Relaxed structures from a DFT study of interstitial Ar in HfO2 (P21/c)

They can include metastable forms and reference structures, such as a clean host or a free molecule. Learned potentials proposed many of the starting structures, and made any amorphous part.

A periodic cell (ArHf24O48), relaxed in r2SCAN:
73
Lattice="5.9776 -5.1817 -5.2301 5.9776 5.1817 -5.2301 3.3847 0 10.4407" pbc="T T T"
O 8.426 0.773 -7.048
Hf 10.155 -0.228 -6.729
Hf 7.344 2.359 -6.369
Hf 7.272 -2.779 -6.309
O 9.02 -1.763 -6.036
O 10.861 1.235 -5.338
O 6.195 -1.207 -5.17
O 11.31 -1.248 -5.091
O 6.249 3.928 -5.104
O 8.082 1.671 -4.519
O 7.806 -3.174 -4.283
Hf 9.725 -2.309 -4.118
Hf 9.765 2.739 -4.15
Hf 6.885 0.235 -3.763
Hf 12.008 0.2 -3.707
Hf 6.762 -4.988 -3.596
O 8.643 -0.772 -3.446
O 8.313 3.855 -3.047
O 5.334 1.33 -2.807
O 10.439 1.343 -2.756
O 5.261 -3.856 -2.707
O 5.838 -1.346 -2.564
O 10.893 -1.326 -2.495
O 5.708 3.864 -2.475
O 2.525 0.916 -1.865
O 7.646 0.914 -1.855
O 7.632 -4.312 -1.833
O 12.725 0.868 -1.805
Hf 4.304 -0.216 -1.668
Hf 9.333 -0.194 -1.527
Hf 14.448 -0.221 -1.526
Hf 6.44 -2.802 -1.09
Hf 6.523 2.423 -1.115
O 3.177 -1.921 -1.027
O 8.161 -1.716 -0.839
O 8.102 3.591 -0.59
O 5.049 1.293 -0.226
O 9.993 1.273 -0.147
O 5.397 -1.279 0.073
O 10.466 -1.259 0.094
Ar 3.085 0.053 0.462
O 7.198 -3.479 0.781
O 7.258 1.705 0.797
O 12.29 1.747 0.798
Hf 8.907 -2.383 1.065
Hf 8.929 2.825 1.124
Hf 6.052 0.235 1.468
Hf 11.132 0.202 1.484
O 7.732 -0.875 1.774
O 12.84 -0.866 1.764
O 7.718 4.291 1.87
O 4.423 1.341 2.441
O 9.536 -3.851 2.487
O 9.566 1.325 2.475
O 4.892 -1.315 2.679
O 10.033 -1.346 2.695
O 10.066 3.863 2.717
O 6.741 0.871 3.383
Hf 3.337 -0.284 3.726
Hf 8.471 -0.198 3.663
Hf 5.588 -2.794 4.116
Hf 5.566 2.366 4.107
O 7.306 -1.733 4.372
O 7.293 3.453 4.402
O 9.088 -3.938 5.11
O 4.005 1.254 5.097
O 9.118 1.278 5.06
O 4.519 -1.259 5.324
O 6.313 1.733 5.991
Hf 8.049 -2.377 6.263
Hf 8.028 2.802 6.27
Hf 5.144 0.242 6.728
O 6.901 -0.82 6.937

A periodic cell (ArHf24O48, charge +2), relaxed in r2SCAN:
73
Lattice="5.9776 -5.1817 -5.2301 5.9776 5.1817 -5.2301 3.3847 0 10.4407" pbc="T T T"
O 8.422 0.785 -7.009
Hf 10.139 -0.268 -6.772
Hf 7.365 2.395 -6.355
Hf 7.276 -2.784 -6.343
O 9.025 -1.792 -6.097
O 10.935 1.177 -5.403
O 6.194 -1.197 -5.185
O 11.292 -1.296 -5.135
O 6.248 4.013 -5.136
O 7.863 -3.302 -4.391
O 8.088 1.87 -4.389
Hf 9.986 2.548 -4.302
Hf 9.73 -2.352 -4.165
Hf 6.527 -4.8 -3.722
Hf 12.063 0.135 -3.737
Hf 6.892 0.242 -3.743
O 8.649 -0.768 -3.519
O 10.485 1.277 -2.791
O 5.316 1.372 -2.761
O 5.168 -3.753 -2.725
O 5.84 -1.311 -2.597
O 10.916 -1.348 -2.541
O 5.759 3.905 -2.535
O 7.641 -4.338 -1.989
O 8.359 3.313 -1.923
O 2.481 0.819 -1.759
O 7.56 0.78 -1.798
O 12.741 0.862 -1.847
Hf 4.28 -0.219 -1.612
Hf 9.34 -0.191 -1.57
Hf 14.464 -0.199 -1.57
Hf 6.527 -2.783 -1.164
Hf 6.438 2.378 -1.135
O 3.218 -1.903 -1.02
O 8.238 -1.776 -0.898
O 7.94 3.829 -0.559
O 4.893 1.239 -0.153
O 9.955 1.306 -0.19
O 5.441 -1.287 0.027
O 10.483 -1.217 0.07
O 7.207 -3.475 0.736
O 7.238 1.747 0.728
O 12.233 1.801 0.771
Ar 2.881 -0.381 0.982
Hf 8.918 -2.36 1.054
Hf 8.986 2.777 1.111
Hf 6.07 0.236 1.457
Hf 11.139 0.218 1.473
O 7.752 -0.845 1.739
O 12.874 -0.808 1.725
O 7.77 4.272 1.796
O 9.549 -3.838 2.473
O 4.422 1.34 2.469
O 9.57 1.339 2.47
O 4.865 -1.316 2.595
O 10.04 -1.327 2.671
O 10.086 3.845 2.69
O 6.746 0.893 3.361
Hf 8.489 -0.179 3.652
Hf 3.471 -0.085 3.717
Hf 5.576 -2.79 4.067
Hf 5.617 2.425 4.112
O 7.259 -1.676 4.339
O 7.335 3.459 4.373
O 8.996 -3.86 5.069
O 4.041 1.29 5.114
O 9.166 1.309 5.079
O 4.468 -1.228 5.275
O 6.314 1.785 6.031
Hf 7.978 -2.278 6.229
Hf 8.055 2.813 6.259
Hf 5.155 0.253 6.745
O 6.895 -0.754 6.94

A periodic cell (ArHf24O48, charge -2), relaxed in r2SCAN:
73
Lattice="5.9776 -5.1817 -5.2301 5.9776 5.1817 -5.2301 3.3847 0 10.4407" pbc="T T T"
O 8.585 0.915 -7.154
Hf 10.285 -0.221 -6.912
Hf 7.35 -2.834 -6.361
O 9.15 -1.925 -6.222
Hf 7.244 2.295 -6.237
O 11.055 1.272 -5.468
O 11.378 -1.301 -5.156
O 6.195 3.974 -5.173
O 6.266 -1.381 -5.119
Ar 9.048 0.106 -4.761
O 8.103 -3.559 -4.529
O 7.755 2.054 -4.217
Hf 9.774 -2.455 -4.145
Hf 9.717 2.874 -4.113
Hf 12.027 0.218 -3.773
Hf 6.802 0.194 -3.699
O 8.354 -1.406 -3.052
O 5.372 -3.866 -2.823
O 10.41 1.34 -2.796
O 5.268 1.307 -2.685
O 5.867 3.814 -2.561
O 5.717 -1.345 -2.47
O 10.893 -1.319 -2.54
O 12.729 0.861 -1.859
O 7.661 -4.28 -1.848
O 2.453 0.742 -1.8
O 7.64 0.837 -1.815
Hf 14.462 -0.231 -1.563
Hf 4.194 -0.261 -1.502
Hf 9.31 -0.295 -1.517
Hf 6.528 -2.775 -1.124
Hf 6.451 2.335 -1.107
O 3.048 -1.801 -0.78
O 8.178 3.451 -0.837
O 8.107 -1.608 -0.591
O 4.902 1.202 -0.099
O 10.003 1.256 -0.145
O 10.49 -1.261 0.087
O 5.345 -1.274 0.157
O 12.317 1.717 0.732
O 7.267 -3.486 0.806
O 7.217 1.686 0.782
Hf 8.94 -2.36 1.13
Hf 8.93 2.787 1.074
Hf 0.905 0.213 1.453
Hf 6.055 0.194 1.541
Hf 11.152 0.24 1.499
O 12.882 -0.835 1.711
O 2.687 -0.77 1.796
O 7.724 4.282 1.769
O 7.74 -0.901 1.883
O 9.569 -3.87 2.479
O 4.48 1.327 2.488
O 9.537 1.297 2.477
O 4.929 -1.333 2.743
O 10.103 -1.342 2.701
O 10.012 3.798 2.697
O 6.772 0.877 3.418
Hf 3.365 -0.207 3.711
Hf 8.546 -0.208 3.729
Hf 5.599 -2.825 4.107
Hf 5.6 2.37 4.13
O 7.304 -1.714 4.413
O 7.291 3.459 4.386
O 9.117 -3.938 5.053
O 4.003 1.259 5.086
O 8.89 1.285 5.159
O 4.506 -1.266 5.329
O 6.266 1.762 6.06
Hf 8.057 -2.358 6.275
Hf 8.068 2.786 6.288
Hf 5.155 0.186 6.738
O 6.835 -0.894 7.025

A periodic cell (ArHf24O48, charge -2, atomic moments summing to 1.5 μB), relaxed in r2SCAN:
73
Lattice="5.9776 -5.1817 -5.2301 5.9776 5.1817 -5.2301 3.3847 0 10.4407" pbc="T T T"
O 8.464 0.873 -7.053
Hf 10.195 -0.228 -6.786
Hf 7.331 -2.875 -6.36
Hf 7.295 2.39 -6.36
O 9.018 -1.744 -6.093
O 10.784 1.247 -5.329
O 11.402 -1.259 -5.218
O 6.226 -1.238 -5.097
O 6.185 3.932 -5.145
O 7.984 1.822 -4.452
Hf 9.856 -2.388 -4.246
Hf 9.752 2.82 -4.118
Hf 11.941 0.202 -3.719
Hf 6.913 0.287 -3.749
O 8.864 -0.543 -3.626
Ar 7.587 -2.494 -3.132
O 5.297 1.342 -2.805
O 5.254 -3.868 -2.734
O 10.428 1.401 -2.71
O 11.032 -1.324 -2.574
O 5.761 3.816 -2.567
O 5.596 -1.291 -2.431
O 2.55 0.994 -2.072
O 7.601 0.826 -1.857
O 12.713 0.866 -1.823
O 7.483 -4.508 -1.66
Hf 9.37 -0.228 -1.608
Hf 14.42 -0.205 -1.573
Hf 4.131 -0.172 -1.542
Hf 6.456 2.361 -1.15
Hf 6.354 -2.803 -0.987
O 3.002 -1.682 -0.81
O 8.086 -1.671 -0.752
O 8.206 3.354 -0.847
O 4.935 1.25 -0.198
O 9.982 1.24 -0.131
O 10.471 -1.272 0.084
O 5.302 -1.261 0.158
O 2.301 1.186 0.378
O 7.184 1.726 0.778
O 12.284 1.715 0.782
O 7.128 -3.412 0.851
Hf 8.865 -2.339 1.067
Hf 8.881 2.793 1.056
Hf 0.894 0.148 1.492
Hf 5.978 0.246 1.511
Hf 11.093 0.209 1.485
O 7.749 4.355 1.741
O 12.808 -0.886 1.761
O 7.707 -0.842 1.805
O 2.565 -0.949 1.874
O 9.518 -3.844 2.474
O 4.371 1.28 2.48
O 9.537 1.335 2.465
O 4.923 -1.318 2.731
O 10.018 -1.328 2.7
O 10.032 3.861 2.7
O 6.733 0.879 3.38
Hf 3.312 -0.234 3.712
Hf 8.451 -0.218 3.677
Hf 5.556 -2.805 4.117
Hf 5.521 2.384 4.073
O 7.295 -1.723 4.399
O 7.277 3.466 4.358
O 9.114 1.27 5.046
O 9.118 -3.896 5.103
O 3.945 1.269 5.088
O 4.476 -1.263 5.307
O 6.304 1.707 5.91
Hf 7.997 2.799 6.249
Hf 7.992 -2.358 6.315
Hf 5.098 0.24 6.659
O 6.772 -0.888 6.975

A periodic cell (ArHf24O48, charge -1, atomic moments summing to 0.7 μB), relaxed in r2SCAN:
73
Lattice="5.9776 -5.1817 -5.2301 5.9776 5.1817 -5.2301 3.3847 0 10.4407" pbc="T T T"
O 8.427 0.768 -7.048
Hf 10.173 -0.222 -6.741
Hf 7.34 2.36 -6.373
Hf 7.279 -2.783 -6.302
O 9.027 -1.76 -6.034
O 10.862 1.232 -5.33
O 6.187 -1.2 -5.173
O 6.294 3.874 -5.157
O 11.314 -1.247 -5.081
O 8.085 1.643 -4.536
O 7.788 -3.136 -4.275
Hf 9.755 2.737 -4.15
Hf 9.717 -2.305 -4.121
Hf 6.879 0.233 -3.769
Hf 12.007 0.207 -3.703
O 8.65 -0.762 -3.442
O 8.329 3.77 -3.029
O 5.341 1.332 -2.813
O 5.244 -3.845 -2.693
O 10.442 1.343 -2.744
O 5.838 -1.343 -2.564
O 10.894 -1.321 -2.488
O 5.714 3.846 -2.458
O 2.53 0.913 -1.88
O 7.603 -4.338 -1.786
O 7.643 0.907 -1.848
O 12.729 0.871 -1.803
Hf 4.302 -0.21 -1.667
Hf 9.333 -0.195 -1.525
Hf 14.463 -0.216 -1.524
Hf 6.433 -2.814 -1.103
Hf 6.518 2.418 -1.115
O 3.172 -1.918 -1.015
O 8.166 -1.723 -0.843
O 8.098 3.583 -0.582
O 5.043 1.304 -0.225
O 9.991 1.276 -0.146
O 5.394 -1.269 0.07
O 10.466 -1.256 0.098
Ar 3.061 0.077 0.482
O 7.193 -3.467 0.797
O 7.257 1.702 0.806
O 12.286 1.751 0.8
Hf 8.905 -2.381 1.063
Hf 8.929 2.829 1.124
Hf 6.041 0.236 1.466
Hf 11.134 0.202 1.495
Hf 0.801 0.176 1.605
O 7.73 -0.87 1.77
O 12.817 -0.874 1.781
O 7.717 4.294 1.874
O 4.421 1.35 2.444
O 9.539 -3.855 2.476
O 9.561 1.327 2.475
O 4.903 -1.305 2.677
O 10.022 -1.347 2.698
O 10.071 3.864 2.695
O 6.74 0.873 3.383
Hf 3.312 -0.285 3.706
Hf 8.469 -0.201 3.667
Hf 5.587 -2.79 4.116
Hf 5.572 2.37 4.111
O 7.301 -1.731 4.372
O 7.291 3.472 4.408
O 9.08 -3.914 5.083
O 4.011 1.259 5.093
O 9.111 1.27 5.055
O 4.518 -1.257 5.312
O 6.326 1.743 5.987
Hf 8.061 -2.391 6.272
Hf 8.059 2.843 6.267
Hf 5.159 0.248 6.715
O 6.906 -0.824 6.931

A periodic cell (ArHf24O48, charge +1, atomic moments summing to 0.9 μB), relaxed in r2SCAN:
73
Lattice="5.9776 -5.1817 -5.2301 5.9776 5.1817 -5.2301 3.3847 0 10.4407" pbc="T T T"
O 8.41 0.767 -7.045
Hf 10.136 -0.237 -6.738
Hf 7.346 2.364 -6.376
Hf 7.276 -2.781 -6.305
O 9.021 -1.766 -6.044
O 10.881 1.219 -5.34
O 6.194 -1.209 -5.167
O 11.313 -1.262 -5.104
O 6.271 3.95 -5.094
O 8.098 1.694 -4.516
O 7.841 -3.221 -4.318
Hf 9.849 2.639 -4.203
Hf 9.731 -2.319 -4.125
Hf 6.887 0.238 -3.757
Hf 12.037 0.176 -3.717
Hf 6.67 -4.921 -3.601
O 8.642 -0.775 -3.457
O 8.291 3.785 -2.91
O 5.329 1.342 -2.781
O 10.463 1.32 -2.758
O 5.233 -3.825 -2.701
O 5.839 -1.332 -2.566
O 10.905 -1.332 -2.507
O 5.704 3.872 -2.479
O 7.643 -4.303 -1.867
O 2.514 0.873 -1.807
O 7.63 0.906 -1.848
O 12.739 0.86 -1.817
Hf 4.29 -0.232 -1.649
Hf 9.333 -0.192 -1.54
Hf 14.467 -0.214 -1.541
Hf 6.472 -2.787 -1.1
Hf 6.444 2.386 -1.11
O 3.201 -1.942 -1.048
O 8.178 -1.716 -0.842
O 8.096 3.566 -0.737
O 4.958 1.275 -0.182
O 9.983 1.289 -0.163
O 5.406 -1.282 0.066
O 10.472 -1.242 0.088
Ar 3.031 -0.108 0.606
O 7.203 -3.469 0.776
O 7.226 1.73 0.781
O 12.271 1.768 0.791
Hf 8.911 -2.366 1.074
Hf 8.939 2.798 1.09
Hf 6.05 0.233 1.483
Hf 11.132 0.207 1.481
O 7.732 -0.858 1.772
O 12.849 -0.844 1.751
O 7.758 4.301 1.804
O 9.546 -3.842 2.499
O 4.405 1.333 2.473
O 9.553 1.34 2.459
O 4.875 -1.31 2.666
O 10.031 -1.336 2.693
O 10.071 3.855 2.706
O 6.735 0.875 3.388
Hf 8.476 -0.191 3.666
Hf 3.412 -0.196 3.768
Hf 5.597 -2.799 4.104
Hf 5.589 2.395 4.118
O 7.296 -1.718 4.366
O 7.319 3.456 4.39
O 9.065 -3.927 5.119
O 4.018 1.285 5.121
O 9.129 1.288 5.068
O 4.502 -1.233 5.318
O 6.313 1.755 6.015
Hf 8.026 -2.346 6.259
Hf 8.037 2.808 6.271
Hf 5.15 0.249 6.75
O 6.901 -0.796 6.939

A periodic cell (ArHf24O48, charge +2), relaxed in r2SCAN:
73
Lattice="5.9776 -5.1817 -5.2301 5.9776 5.1817 -5.2301 3.3847 0 10.4407" pbc="T T T"
O 8.472 0.908 -7.172
Hf 10.112 -0.175 -6.785
Hf 7.294 -2.847 -6.37
O 8.948 -1.67 -5.995
O 10.882 1.261 -5.426
O 6.186 -1.318 -5.194
O 11.214 -1.234 -5.064
O 6.226 3.86 -5.107
O 8.11 1.52 -4.674
O 7.982 -3.466 -4.445
Hf 9.768 2.759 -4.282
Hf 9.651 -2.403 -4.1
Hf 6.789 0.082 -3.912
Hf 12.052 0.213 -3.741
O 8.524 -0.833 -3.296
O 5.289 -3.866 -2.771
O 10.524 1.255 -2.818
O 5.491 1.285 -2.691
O 5.832 -1.339 -2.558
O 10.924 -1.421 -2.496
O 5.722 3.85 -2.466
Ar 8.162 1.759 -2.243
O 7.628 -4.295 -1.885
O 2.548 0.896 -1.864
O 12.768 0.84 -1.849
Hf 4.226 -0.227 -1.569
Hf 9.531 -0.378 -1.488
Hf 14.448 -0.264 -1.531
Hf 6.456 -2.824 -1.158
O 3.008 -1.711 -0.853
Hf 6.184 2.555 -0.936
O 8.176 -1.704 -0.821
O 8.004 3.619 -0.639
O 9.991 1.223 -0.192
O 7.208 0.768 -0.126
O 4.72 1.306 -0.092
O 5.311 -1.291 0.041
O 10.513 -1.325 0.091
O 7.22 -3.515 0.727
O 12.283 1.685 0.731
O 7.087 1.832 0.938
Hf 8.905 -2.421 1.067
Hf 9.004 2.871 1.087
Hf 5.933 0.096 1.507
Hf 0.875 0.186 1.499
Hf 11.117 0.19 1.47
O 2.569 -0.954 1.792
O 7.666 -0.975 1.809
O 12.815 -0.915 1.778
O 7.703 4.201 1.871
O 9.519 1.321 2.427
O 9.561 -3.888 2.462
O 4.394 1.281 2.487
O 4.88 -1.388 2.662
O 10.028 -1.355 2.67
O 10.067 3.848 2.675
O 6.724 0.796 3.368
Hf 8.435 -0.268 3.618
Hf 3.322 -0.225 3.672
Hf 5.607 -2.841 4.066
Hf 5.616 2.279 4.12
Hf 10.66 2.34 4.068
O 7.283 -1.756 4.386
O 7.301 3.418 4.431
O 9.114 -3.968 5.065
O 4.024 1.222 5.093
O 9.081 1.205 5.053
O 4.504 -1.287 5.281
O 6.362 1.66 5.998
Hf 8 -2.437 6.266
Hf 8.031 2.781 6.296
Hf 5.164 0.199 6.716
O 6.887 -0.893 7

A periodic cell (ArHf48O96), relaxed in r2SCAN:
145
Lattice="-4.249 10.3634 -5.2171 -4.249 -10.3634 -5.2171 -6.8419 0 10.4537" pbc="T T T"
Hf -7.714 0.195 -8.8
O -8.767 -1.306 -7.673
O -6.837 -4.266 -7.033
O -6.837 0.871 -7.039
Hf -10.299 -0.212 -6.699
Hf -7.994 -2.772 -6.29
Hf -8.013 2.39 -6.308
O -6.299 3.472 -6.038
O -6.395 -1.615 -5.795
O -4.507 -9.12 -5.323
O -4.493 -3.884 -5.338
O -9.582 1.27 -5.342
O -4.488 1.252 -5.337
O -4.489 6.447 -5.334
O -9.13 -1.243 -5.088
O -7.277 -3.473 -4.394
O -7.261 1.72 -4.432
O -7.286 6.909 -4.4
Hf -5.562 -7.54 -4.139
Hf -10.675 -2.389 -4.133
Hf -5.567 -2.366 -4.07
Hf -5.553 2.812 -4.134
Hf -5.578 7.994 -4.128
Hf -8.455 -4.954 -3.674
Hf -3.355 -4.936 -3.699
Hf -8.427 0.219 -3.709
Hf -3.345 0.226 -3.688
Hf -8.458 5.4 -3.683
Hf -3.351 5.403 -3.705
O -11.83 -0.83 -3.465
O -6.738 -6.046 -3.404
O -6.736 4.316 -3.415
O -6.745 -0.875 -3.337
O -9.999 1.326 -2.768
O -4.952 -9.031 -2.706
O -4.91 -3.854 -2.7
O -10.038 -3.849 -2.703
O -4.91 1.343 -2.72
O -4.902 6.532 -2.736
O -4.419 -6.515 -2.503
O -9.511 -1.344 -2.511
O -4.422 -1.33 -2.47
O -9.539 3.851 -2.493
O -4.424 3.858 -2.493
O -7.711 -4.311 -1.781
O -2.607 -4.295 -1.795
O -12.811 0.929 -1.842
O -7.696 0.894 -1.81
O -2.601 0.877 -1.801
O -7.715 6.054 -1.796
Hf -11.04 -0.221 -1.635
Hf -5.996 -5.397 -1.518
Hf -6 -0.211 -1.495
Hf -5.979 4.987 -1.522
Hf -8.9 -2.807 -1.056
Hf -3.779 -2.802 -1.065
Hf -8.844 2.402 -1.094
Hf -3.775 2.384 -1.082
Hf -8.904 7.554 -1.076
O -12.175 -1.918 -0.984
O -7.173 -6.901 -0.803
O -7.178 -1.719 -0.778
O -2.056 -1.713 -0.796
O -7.138 3.493 -0.789
O -2.065 3.474 -0.803
O -7.189 8.626 -0.8
O -10.306 1.299 -0.185
O -10.451 -3.96 -0.083
O -5.346 -3.924 -0.099
O -5.333 1.272 -0.106
O -10.472 6.45 -0.109
O -5.329 6.465 -0.12
O -9.983 -6.453 0.139
O -4.851 -6.437 0.113
O -9.954 -1.278 0.113
O -4.867 -1.25 0.134
O -9.986 3.946 0.127
O -4.837 3.95 0.123
Ar -12.268 0.06 0.5
O -8.144 -8.634 0.796
O -8.144 -3.467 0.827
O -8.092 1.734 0.817
O -3.034 1.736 0.816
O -8.157 6.91 0.824
O -13.502 2.03 0.974
Hf -6.427 -7.555 1.076
Hf -11.564 -2.449 1.114
Hf -6.431 -2.376 1.1
Hf -6.404 2.828 1.098
Hf -11.59 2.888 1.131
Hf -9.312 -4.981 1.537
Hf -9.289 0.243 1.502
Hf -4.215 0.229 1.531
Hf -9.321 5.395 1.525
O -7.602 -6.057 1.817
O -7.603 -0.865 1.813
O -2.511 -0.857 1.806
O -7.596 4.32 1.805
O -12.677 4.433 1.805
O -13.004 -1.343 2.215
O -5.782 -3.852 2.507
O -10.885 -3.849 2.503
O -10.913 1.344 2.468
O -5.785 1.344 2.51
O -10.884 6.538 2.505
O -10.414 -6.503 2.747
O -10.452 -1.315 2.716
O -5.303 -1.333 2.739
O -10.427 3.852 2.74
O -5.294 3.855 2.742
O -10.397 9.05 2.745
O -8.587 -4.317 3.437
O -8.594 0.869 3.413
O -3.495 0.872 3.428
O -8.621 5.968 3.418
Hf -11.989 -5.38 3.715
Hf -6.862 -5.399 3.705
Hf -6.864 -0.208 3.703
Hf -11.974 4.999 3.726
Hf -6.878 4.954 3.709
Hf -12.007 -0.297 3.759
Hf -9.75 -2.793 4.146
Hf -9.772 2.361 4.133
Hf -4.655 2.385 4.146
Hf -9.725 7.536 4.108
Hf -9.784 -7.948 4.169
O -8.039 -6.911 4.433
O -8.043 -1.708 4.421
O -8.043 3.439 4.423
O -6.219 1.257 5.121
O -10.879 -6.373 5.327
O -5.733 -1.249 5.345
O -10.841 -1.26 5.359
O -10.836 3.928 5.35
O -10.815 9.104 5.376
O -9.026 -3.428 6.036
O -9.023 1.72 6.032
O -8.98 6.818 5.958
Hf -7.295 -2.359 6.318
Hf -7.313 2.808 6.32
Hf -5.085 0.245 6.75
O -8.469 -0.862 7.042
O -8.481 4.307 7.052
O -6.659 1.348 7.734
Hf -7.722 -0.213 8.935

A periodic cell (ArHf48O96, charge +2), relaxed in r2SCAN:
145
Lattice="-4.249 10.3634 -5.2171 -4.249 -10.3634 -5.2171 -6.8419 0 10.4537" pbc="T T T"
Hf -7.969 0.369 -8.892
O -8.748 -1.27 -7.702
O -6.859 0.851 -7.16
O -6.15 -1.878 -7.108
O -6.925 -4.392 -6.986
Hf -10.338 -0.245 -6.683
Hf -8.073 -2.814 -6.321
Hf -8.015 2.381 -6.29
O -6.301 3.446 -6.034
O -6.561 -1.37 -5.752
O -4.538 -3.879 -5.357
O -4.61 -9.069 -5.332
O -9.587 1.23 -5.325
O -4.472 1.275 -5.301
O -4.453 6.451 -5.32
O -9.177 -1.288 -5.094
O -9.105 3.893 -5.101
O -7.277 -3.452 -4.454
O -7.259 1.679 -4.449
O -7.299 6.9 -4.391
Hf -5.651 -7.481 -4.159
Hf -10.711 -2.404 -4.121
Hf -5.541 -2.412 -4.052
Hf -5.573 2.821 -4.122
Hf -5.594 7.989 -4.134
Hf -8.479 -4.952 -3.713
Hf -3.357 -4.973 -3.691
Hf -8.457 0.183 -3.705
Hf -3.347 0.219 -3.671
Hf -8.48 5.38 -3.679
Hf -3.351 5.403 -3.683
O -11.845 -0.847 -3.452
O -6.761 -6.009 -3.418
O -6.751 -0.91 -3.39
O -6.756 4.307 -3.418
O -5.072 -8.949 -2.684
O -10.04 -3.868 -2.725
O -4.918 -3.859 -2.701
O -10.031 1.297 -2.723
O -4.932 1.33 -2.721
O -4.93 6.548 -2.723
O -4.436 -6.508 -2.497
O -9.523 -1.36 -2.516
O -4.429 -1.35 -2.484
O -9.54 3.816 -2.482
O -4.446 3.853 -2.509
O -7.705 -4.314 -1.823
O -2.609 -4.318 -1.793
O -7.726 0.851 -1.81
O -2.631 0.852 -1.797
O -7.745 6.029 -1.788
O -12.858 0.803 -1.732
Hf -11.084 -0.254 -1.576
Hf -6.005 -5.419 -1.507
Hf -6.005 -0.219 -1.513
Hf -6.025 4.953 -1.522
Hf -8.844 -2.813 -1.114
Hf -3.784 -2.822 -1.059
Hf -8.902 2.348 -1.075
Hf -3.811 2.371 -1.09
Hf -8.932 7.529 -1.071
O -12.161 -1.925 -0.971
O -7.182 -6.923 -0.8
O -7.162 -1.741 -0.799
O -2.062 -1.742 -0.805
O -7.187 3.442 -0.807
O -2.094 3.454 -0.836
O -7.221 8.599 -0.804
O -10.413 -4.016 -0.129
O -5.358 -3.952 -0.097
O -10.479 1.221 -0.101
O -5.372 1.246 -0.112
O -10.492 6.417 -0.094
O -5.362 6.436 -0.13
O -9.974 -6.477 0.124
O -9.95 -1.307 0.092
O -4.874 -1.268 0.129
O -10.006 3.903 0.134
O -4.881 3.927 0.105
O -8.165 -8.651 0.834
O -8.165 -3.483 0.812
O -8.156 1.704 0.809
O -3.093 1.753 0.819
O -8.185 6.885 0.836
O -13.246 -3.354 0.879
O -13.447 1.853 0.872
Hf -11.36 -2.662 0.98
Ar -12.485 -0.411 1.033
Hf -6.421 -7.602 1.084
Hf -6.438 -2.397 1.103
Hf -11.598 2.829 1.1
Hf -6.432 2.79 1.079
Hf -9.258 -5.058 1.549
Hf -9.303 0.197 1.518
Hf -4.24 0.213 1.529
Hf -9.347 5.371 1.539
O -7.576 -6.092 1.824
O -7.623 -0.891 1.811
O -2.506 -0.843 1.796
O -7.622 4.287 1.8
O -12.715 4.354 1.81
O -10.846 -3.923 2.494
O -5.802 -3.873 2.51
O -10.941 1.325 2.52
O -5.817 1.322 2.506
O -10.901 6.507 2.51
O -10.417 -6.546 2.734
O -5.324 -1.355 2.739
O -10.504 -1.336 2.66
O -10.434 3.824 2.736
O -5.293 3.829 2.713
O -10.42 9.007 2.746
O -8.58 -4.342 3.441
O -8.633 0.837 3.427
O -3.53 0.835 3.444
O -8.628 5.956 3.465
Hf -12.006 -5.398 3.704
Hf -6.856 -5.423 3.72
Hf -6.879 -0.227 3.711
Hf -6.872 4.906 3.66
Hf -11.975 4.98 3.72
Hf -11.894 -0.099 3.771
Hf -9.779 -7.993 4.148
Hf -9.77 -2.82 4.13
Hf -4.665 2.363 4.15
Hf -9.734 7.541 4.116
Hf -9.74 2.398 4.155
O -8.054 -6.936 4.418
O -8.076 -1.726 4.419
O -8.016 3.409 4.411
O -6.23 1.235 5.127
O -10.89 -6.393 5.327
O -10.903 -1.252 5.324
O -5.761 -1.274 5.351
O -10.842 3.933 5.352
O -10.85 9.166 5.37
O -9.062 -3.448 6.026
O -9.025 1.728 6.056
Hf -7.318 -2.392 6.314
Hf -7.294 2.788 6.326
Hf -5.091 0.199 6.759
O -8.489 -0.882 7.038
O -8.455 4.35 6.997
O -6.657 1.313 7.742
Hf -7.751 -0.232 8.915
